Relaxed structures from a DFT study of interstitial Mo in InN (P63mc)

They can include metastable forms and reference structures, such as a clean host or a free molecule. Learned potentials proposed many of the starting structures, and made any amorphous part.

A periodic cell (In36MoN36, charge +2), relaxed in HSE06:
73
Lattice="10.6423 0 0 5.3212 9.2165 0 0 0 11.4437" pbc="T T T"
In 3.529 2.02 0.074
Mo 0.885 0.507 1.455
N 7.106 8.12 1.95
N 10.602 2.077 1.952
N 7.185 2.05 2.136
N 8.888 5.116 2.145
N 5.383 5.168 2.136
N 3.838 2.193 2.218
N 12.42 5.068 2.164
N 14.102 8.122 2.165
N 10.618 8.195 2.163
In 8.85 0.951 2.838
In 7.112 4.088 2.829
In 10.642 4.098 2.838
In 8.882 7.148 2.833
In 5.268 7.16 2.837
In 5.474 1.012 2.874
In 3.628 4.203 2.873
In 12.35 7.111 2.851
In 2.331 1.322 3.363
N 5.35 1.024 5.042
N 8.92 1.019 4.998
N 3.577 4.095 5.042
N 7.111 4.087 4.985
N 10.668 4.06 5
N 12.406 7.145 5.007
N 5.36 7.187 4.998
N 8.865 7.184 4.995
N 1.895 1.075 5.36
In 8.877 5.11 5.648
In 7.134 2.053 5.694
In 5.36 5.125 5.694
In 12.441 5.111 5.707
In 10.661 8.193 5.707
In 14.184 8.169 5.658
In 10.646 2.051 5.776
In 7.114 8.166 5.776
In 3.717 2.13 5.929
N 7.06 2.037 7.85
N 5.311 5.064 7.849
N 8.851 5.093 7.806
N 14.165 8.156 7.808
N 12.435 5.107 7.867
N 10.656 8.186 7.867
N 3.551 2.031 8.05
N 10.618 2.035 7.969
N 7.088 8.149 7.965
In 1.759 0.995 8.546
In 8.795 0.963 8.489
In 7.093 4.075 8.548
In 10.64 4.145 8.491
In 5.252 7.105 8.491
In 8.923 7.115 8.495
In 5.34 0.988 8.632
In 3.542 4.102 8.633
In 12.415 7.149 8.569
N 8.759 0.972 10.639
N 5.237 7.07 10.64
N 7.098 4.079 10.723
N 10.641 4.182 10.656
N 8.954 7.099 10.66
N 12.424 7.155 10.739
N 5.283 1.002 10.784
N 3.523 4.047 10.787
N 1.688 0.955 10.967
In 10.428 2.171 11.05
In 7.107 7.916 11.07
In 7.054 2.033 11.421
In 5.303 5.064 11.421
In 8.86 5.098 11.426
In 12.427 5.119 11.442
In 10.662 8.178 11.44
In 14.197 8.179 11.433

A periodic cell (In36MoN36, charge +3, net moment 1 μB), relaxed in HSE06:
73
Lattice="10.6423 0 0 5.3212 9.2165 0 0 0 11.4437" pbc="T T T"
In 3.566 2.042 0.057
Mo 0.876 0.495 1.425
N 10.573 2.026 1.982
N 7.057 8.124 1.982
N 7.16 2.055 2.128
N 5.377 5.145 2.128
N 8.886 5.113 2.135
N 14.193 8.175 2.147
N 3.81 2.179 2.203
N 12.431 5.079 2.158
N 10.633 8.196 2.157
In 7.112 4.088 2.834
In 10.645 4.118 2.843
In 8.906 7.133 2.841
In 12.392 7.134 2.833
In 5.463 1.013 2.881
In 8.794 0.977 2.898
In 3.625 4.194 2.881
In 5.262 7.102 2.896
In 2.334 1.321 3.368
N 5.344 1.026 5.041
N 8.908 1.024 5.032
N 3.576 4.09 5.041
N 7.112 4.088 4.985
N 10.669 4.064 4.996
N 5.356 7.175 5.031
N 8.869 7.184 4.993
N 12.423 7.154 4.983
N 1.875 1.064 5.344
In 7.118 2.06 5.709
In 5.359 5.108 5.708
In 8.877 5.11 5.651
In 12.444 5.119 5.696
In 10.669 8.191 5.695
In 14.184 8.171 5.68
In 10.636 2.063 5.776
In 7.118 8.152 5.776
In 3.707 2.125 5.921
N 8.854 5.094 7.807
N 14.167 8.159 7.823
N 7.057 2.042 7.857
N 5.316 5.06 7.856
N 12.437 5.113 7.856
N 10.663 8.184 7.855
N 3.549 2.03 8.045
N 10.62 2.039 7.97
N 7.092 8.148 7.968
In 1.756 0.994 8.491
In 8.793 0.969 8.482
In 10.646 4.152 8.482
In 5.254 7.1 8.482
In 8.934 7.117 8.485
In 5.341 0.984 8.617
In 3.54 4.106 8.618
In 7.097 4.078 8.554
In 12.415 7.149 8.563
N 8.756 0.977 10.634
N 5.24 7.066 10.634
N 7.099 4.08 10.726
N 10.65 4.197 10.656
N 8.972 7.1 10.658
N 12.431 7.159 10.736
N 5.281 0.999 10.771
N 3.521 4.048 10.773
In 10.392 2.203 11.049
N 1.663 0.944 11.077
In 7.117 7.875 11.058
In 7.049 2.036 11.411
In 5.304 5.06 11.412
In 8.86 5.099 11.418
In 12.437 5.129 11.436
In 10.674 8.181 11.434
In 14.199 8.179 11.403

A periodic cell (In36MoN36, charge +6), relaxed in DD-RSH-CAM:
73
Lattice="10.6423 0 0 5.3212 9.2165 0 0 0 11.4437" pbc="T T T"
In 5.363 5.11 0.013
Mo 10.683 4.026 1.711
N 3.57 2.034 2.139
N 7.14 2.036 2.139
N 10.669 2.247 2.13
N 7.062 8.219 2.094
N 10.675 8.162 2.137
N 14.289 8.219 2.093
N 5.36 5.08 2.177
N 9.201 4.944 2.323
N 12.175 4.961 2.301
In 8.823 7.296 2.718
In 12.528 7.287 2.708
In 1.834 1.035 2.831
In 5.355 1.024 2.822
In 8.875 1.035 2.832
In 5.354 7.129 2.832
In 3.584 4.037 2.866
In 7.131 4.035 2.873
In 10.677 5.526 4.128
N 9.021 6.962 4.923
N 12.334 6.961 4.912
N 1.808 0.979 4.967
N 5.359 0.981 4.965
N 8.909 0.976 4.967
N 3.594 4.031 5.012
N 7.124 4.035 5.019
N 5.357 7.111 4.974
In 7.115 8.147 5.634
In 14.241 8.145 5.635
In 3.597 1.98 5.682
In 7.121 1.98 5.681
In 10.679 1.962 5.688
N 10.679 4.155 5.717
In 5.357 5.072 5.664
In 10.681 8.218 5.709
In 8.627 5.074 6.044
In 12.735 5.073 6.036
N 3.593 1.982 7.831
N 7.116 1.981 7.828
N 5.351 5.072 7.819
N 7.124 8.134 7.781
N 14.221 8.131 7.781
N 10.675 8.168 7.836
N 10.676 1.941 7.905
In 10.68 4.032 8.09
N 8.837 5.101 8.217
N 12.517 5.1 8.202
In 1.844 0.953 8.486
In 8.864 0.952 8.485
In 5.351 7.109 8.502
In 8.896 7.259 8.55
In 5.355 0.985 8.554
In 3.702 3.964 8.587
In 7.001 3.963 8.583
In 12.451 7.251 8.551
N 1.858 0.983 10.672
N 5.362 1.005 10.718
N 8.864 0.988 10.669
N 7.078 4.026 10.744
N 5.359 7.119 10.676
N 8.908 7.219 10.731
N 12.451 7.218 10.731
N 3.645 4.024 10.75
In 8.806 5.154 10.859
In 12.564 5.157 10.897
In 10.682 1.871 11.106
N 10.68 4.093 11.236
In 3.601 1.997 11.426
In 7.121 2.001 11.426
In 7.089 8.169 11.368
In 10.679 8.206 11.408
In 14.271 8.172 11.365

A periodic cell (In36MoN36, charge +5, net moment 1 μB), relaxed in DD-RSH-CAM:
73
Lattice="10.6423 0 0 5.3212 9.2165 0 0 0 11.4437" pbc="T T T"
In 4.757 2.771 1.238
N 6.84 2.058 2.03
N 5.187 4.927 2.04
N 10.591 2.03 2.082
N 8.817 5.106 2.084
N 12.35 5.105 2.146
N 7.042 8.182 2.082
N 10.58 8.164 2.137
N 14.127 8.174 2.092
In 1.69 0.992 2.806
In 8.817 0.997 2.752
N 3.586 2.089 2.845
In 7.099 4.115 2.824
In 10.563 4.078 2.799
In 8.801 7.131 2.798
In 5.258 7.164 2.751
In 12.363 7.156 2.785
In 5.4 0.77 3.164
In 3.354 4.317 3.178
N 8.812 1.007 4.901
N 10.57 4.085 4.948
N 8.811 7.137 4.948
N 5.262 7.158 4.9
N 12.369 7.161 4.941
N 1.673 0.984 5.013
N 7.063 4.093 4.951
In 3.478 2.022 5.244
N 5.324 0.964 5.34
N 3.484 4.153 5.359
In 10.556 2.056 5.608
In 7.045 8.141 5.606
In 14.135 8.18 5.623
In 7.16 2.097 5.667
In 8.824 5.111 5.671
In 5.389 5.184 5.666
In 12.223 5.181 5.705
In 10.583 8.03 5.708
N 7.115 2.084 7.843
N 10.568 2.079 7.79
N 8.836 5.116 7.833
N 5.348 5.151 7.842
N 7.07 8.137 7.788
N 14.134 8.178 7.798
N 12.307 5.148 7.867
N 10.598 8.109 7.871
In 5.391 0.951 8.013
In 3.506 4.212 7.976
In 1.583 0.929 8.265
N 3.525 2.053 8.347
In 8.851 0.988 8.484
In 7.088 4.112 8.524
In 10.576 4.093 8.547
In 8.817 7.134 8.546
In 5.265 7.198 8.486
In 12.394 7.17 8.581
Mo 3.485 2.022 10.263
N 8.914 0.994 10.655
N 1.922 1.126 10.666
N 7.068 4.1 10.694
N 10.636 4.094 10.704
N 8.847 7.183 10.702
N 12.38 7.16 10.742
N 5.304 7.252 10.656
N 5.029 1.199 10.849
N 3.547 3.763 10.878
In 7.233 2.062 11.281
In 5.388 5.263 11.281
In 10.633 2.088 11.392
In 8.865 5.133 11.385
In 12.359 5.105 11.439
In 7.112 8.189 11.392
In 10.586 8.166 11.432
In 14.15 8.187 11.395

A periodic cell (In36MoN36, charge +4), relaxed in DD-RSH-CAM:
73
Lattice="10.6423 0 0 5.3212 9.2165 0 0 0 11.4437" pbc="T T T"
N 5.297 1.057 0.097
In 3.219 2 0.296
In 7.356 1.982 0.254
N 10.621 2.005 2.076
N 5.303 5.071 2.107
N 8.847 5.067 2.058
N 12.403 5.065 2.057
N 7.067 8.141 2.088
N 14.194 8.132 2.108
N 10.627 8.098 2.227
In 5.287 1.003 2.384
N 3.428 2.043 2.402
N 7.162 2.03 2.391
In 10.625 4.045 2.768
In 7.086 4.138 2.831
In 5.314 7.116 2.812
In 8.808 7.101 2.765
In 12.442 7.098 2.77
In 1.649 0.918 2.876
In 8.952 0.916 2.86
In 3.517 4.142 2.856
N 10.619 4.074 4.945
N 1.652 0.965 4.995
N 8.893 0.961 5.006
N 7.089 4.14 5
N 3.497 4.18 4.997
N 5.312 7.144 4.976
N 8.82 7.159 4.952
N 12.418 7.177 4.954
In 7.166 2.077 5.343
In 10.614 8.159 5.322
N 5.237 1.087 5.531
In 3.337 2.128 5.495
In 8.891 5.129 5.644
In 12.342 5.149 5.646
In 10.603 2.052 5.704
In 5.298 5.123 5.665
In 14.196 8.148 5.686
In 7.06 8.166 5.689
Mo 5.491 0.984 7.545
N 3.618 1.994 7.659
N 7.086 1.891 7.77
N 5.329 5.067 7.835
N 8.922 5.154 7.82
N 12.356 5.16 7.82
N 14.224 8.139 7.848
N 10.666 2.022 7.868
N 7.115 8.173 7.852
N 10.721 8.449 7.982
In 3.471 4.115 8.358
In 7.162 4.151 8.424
In 1.84 1.004 8.503
In 10.644 4.066 8.536
In 5.351 7.122 8.532
In 8.857 7.189 8.547
In 8.948 0.934 8.55
In 12.483 7.167 8.573
In 5.228 2.311 9.837
N 3.635 3.872 10.61
N 7.008 3.883 10.618
N 1.75 0.948 10.672
N 8.881 0.932 10.699
N 10.638 4.035 10.687
N 5.328 7.084 10.685
N 8.883 7.117 10.687
N 12.419 7.114 10.711
In 8.864 5.059 11.349
In 12.411 5.057 11.349
In 10.635 1.987 11.362
In 5.317 5.083 11.411
In 7.082 8.123 11.379
In 10.645 8.105 11.44
In 14.217 8.108 11.404

A periodic cell (In36MoN36, charge +5, net moment 1 μB), relaxed in DD-RSH-CAM:
73
Lattice="10.6423 0 0 5.3212 9.2165 0 0 0 11.4437" pbc="T T T"
In 5.373 5.106 0.02
Mo 10.734 3.998 1.698
N 3.566 2.034 2.141
N 7.143 2.047 2.142
N 10.668 2.154 2.077
N 7.06 8.213 2.096
N 10.668 8.187 2.135
N 14.281 8.208 2.093
N 5.375 5.075 2.183
N 12.237 5.01 2.252
N 9.22 4.985 2.387
In 8.823 7.286 2.715
In 12.514 7.267 2.689
In 1.818 1.034 2.829
In 5.356 1.037 2.823
In 8.881 1.029 2.817
In 5.352 7.126 2.832
In 3.579 4.048 2.855
In 7.178 4.059 2.866
In 10.648 5.503 4.088
N 8.999 6.99 4.94
N 12.319 6.966 4.905
N 1.809 0.976 4.97
N 5.358 0.985 4.97
N 8.903 0.974 4.96
N 3.594 4.034 5.008
N 7.126 4.041 5.019
N 5.351 7.114 4.979
In 7.119 8.145 5.641
In 14.226 8.142 5.628
In 3.593 1.984 5.679
In 7.122 1.987 5.676
In 10.676 1.963 5.678
N 10.677 4.152 5.706
In 5.357 5.072 5.663
In 10.671 8.215 5.708
In 8.636 5.085 6.036
In 12.714 5.076 6.011
N 3.589 1.985 7.832
N 7.118 1.99 7.828
N 5.359 5.072 7.822
N 7.121 8.132 7.793
N 14.217 8.129 7.778
N 10.67 8.171 7.842
N 10.674 1.939 7.89
In 10.682 4.028 8.11
N 8.842 5.102 8.2
N 12.521 5.098 8.179
In 1.839 0.954 8.491
In 8.866 0.952 8.484
In 5.348 7.11 8.503
In 12.446 7.243 8.549
In 5.355 0.991 8.551
In 3.701 3.97 8.585
In 7.017 3.973 8.594
In 8.893 7.249 8.559
N 1.859 0.974 10.668
N 5.363 1.013 10.714
N 8.858 0.975 10.658
N 3.655 4.026 10.747
N 5.356 7.115 10.678
N 8.906 7.216 10.736
N 12.446 7.217 10.724
N 7.096 4.034 10.754
In 8.838 5.147 10.93
In 12.57 5.156 10.936
In 10.677 1.847 11.163
N 10.7 4.072 11.181
In 3.595 1.996 11.427
In 7.126 2.002 11.428
In 7.089 8.166 11.372
In 10.676 8.215 11.41
In 14.266 8.167 11.366

A periodic cell (In36MoN36, charge +2), relaxed in DD-RSH-CAM:
73
Lattice="10.6423 0 0 5.3212 9.2165 0 0 0 11.4437" pbc="T T T"
In 3.531 2.021 0.071
Mo 0.896 0.514 1.454
N 10.611 2.066 1.956
N 7.101 8.133 1.953
N 7.183 2.051 2.135
N 8.888 5.116 2.145
N 5.383 5.166 2.135
N 3.832 2.19 2.216
N 12.422 5.072 2.164
N 14.116 8.13 2.162
N 10.621 8.194 2.162
In 8.848 0.956 2.842
In 7.111 4.088 2.828
In 10.645 4.099 2.836
In 8.883 7.149 2.83
In 12.359 7.116 2.846
In 5.272 7.157 2.84
In 5.473 1.012 2.871
In 3.628 4.202 2.87
In 2.338 1.324 3.377
N 5.346 1.024 5.041
N 8.919 1.02 5.003
N 3.575 4.092 5.041
N 7.111 4.086 4.985
N 10.668 4.059 5
N 12.408 7.145 5.003
N 5.36 7.185 5.002
N 8.865 7.184 4.993
N 1.892 1.073 5.37
In 8.877 5.11 5.646
In 7.131 2.053 5.694
In 5.358 5.122 5.694
In 12.441 5.112 5.704
In 10.661 8.192 5.704
In 14.184 8.169 5.658
In 10.643 2.053 5.782
In 7.114 8.162 5.78
In 3.716 2.129 5.936
N 7.057 2.036 7.85
N 5.31 5.062 7.848
N 8.851 5.092 7.805
N 14.164 8.156 7.807
N 12.434 5.107 7.865
N 10.656 8.185 7.865
N 10.616 2.035 7.976
N 7.087 8.147 7.97
N 3.55 2.03 8.056
In 1.757 0.993 8.548
In 8.793 0.962 8.489
In 7.092 4.075 8.547
In 10.639 4.147 8.49
In 5.25 7.103 8.49
In 8.924 7.114 8.494
In 5.339 0.986 8.632
In 3.54 4.102 8.633
In 12.414 7.149 8.566
N 8.757 0.973 10.638
N 5.236 7.069 10.639
N 7.097 4.079 10.723
N 10.64 4.184 10.656
N 8.955 7.097 10.659
N 12.424 7.155 10.737
N 5.283 1 10.784
N 3.522 4.047 10.787
N 1.688 0.955 10.972
In 10.429 2.17 11.046
In 7.106 7.917 11.066
In 7.054 2.033 11.419
In 5.302 5.065 11.419
In 8.86 5.098 11.424
In 12.426 5.12 11.44
In 10.661 8.177 11.438
In 14.197 8.179 11.428

A periodic cell (In36MoN36, charge +3, net moment 1 μB), relaxed in DD-RSH-CAM:
73
Lattice="10.6423 0 0 5.3212 9.2165 0 0 0 11.4437" pbc="T T T"
In 3.568 2.043 0.057
Mo 0.894 0.507 1.421
N 10.58 2.019 1.986
N 7.055 8.136 1.987
N 7.164 2.055 2.128
N 5.379 5.148 2.129
N 8.885 5.112 2.136
N 14.189 8.172 2.149
N 3.814 2.18 2.203
N 12.431 5.079 2.158
N 10.633 8.196 2.157
In 7.111 4.087 2.833
In 10.645 4.12 2.844
In 8.908 7.134 2.841
In 12.392 7.134 2.831
In 5.466 1.014 2.878
In 8.799 0.975 2.896
In 3.627 4.196 2.878
In 5.263 7.107 2.895
In 2.343 1.323 3.376
N 5.341 1.025 5.04
N 8.907 1.023 5.034
N 3.574 4.088 5.04
N 7.111 4.087 4.985
N 10.669 4.063 4.998
N 5.354 7.174 5.033
N 8.867 7.184 4.994
N 12.421 7.153 4.983
N 1.874 1.063 5.352
In 8.875 5.109 5.649
In 7.116 2.059 5.707
In 5.356 5.107 5.706
In 12.443 5.119 5.695
In 10.668 8.191 5.694
In 14.183 8.17 5.678
In 10.634 2.063 5.778
In 7.117 8.15 5.778
In 3.707 2.125 5.926
N 8.852 5.093 7.806
N 14.165 8.158 7.822
N 7.055 2.041 7.856
N 5.314 5.058 7.855
N 12.436 5.113 7.856
N 10.662 8.184 7.855
N 3.55 2.031 8.049
N 10.617 2.04 7.976
N 7.091 8.146 7.973
In 1.757 0.994 8.487
In 8.79 0.968 8.48
In 10.645 4.154 8.483
In 5.251 7.097 8.481
In 8.934 7.115 8.485
In 5.341 0.983 8.618
In 3.539 4.106 8.619
In 7.096 4.077 8.552
In 12.414 7.149 8.563
N 8.753 0.976 10.631
N 5.238 7.064 10.631
N 7.099 4.08 10.726
N 10.649 4.199 10.656
N 8.972 7.099 10.658
N 12.432 7.16 10.737
N 5.282 0.998 10.772
N 3.521 4.049 10.774
In 10.393 2.2 11.041
N 1.666 0.946 11.075
In 7.114 7.877 11.052
In 7.05 2.036 11.41
In 5.303 5.061 11.411
In 8.859 5.098 11.417
In 12.436 5.129 11.435
In 10.674 8.18 11.434
In 14.202 8.181 11.405
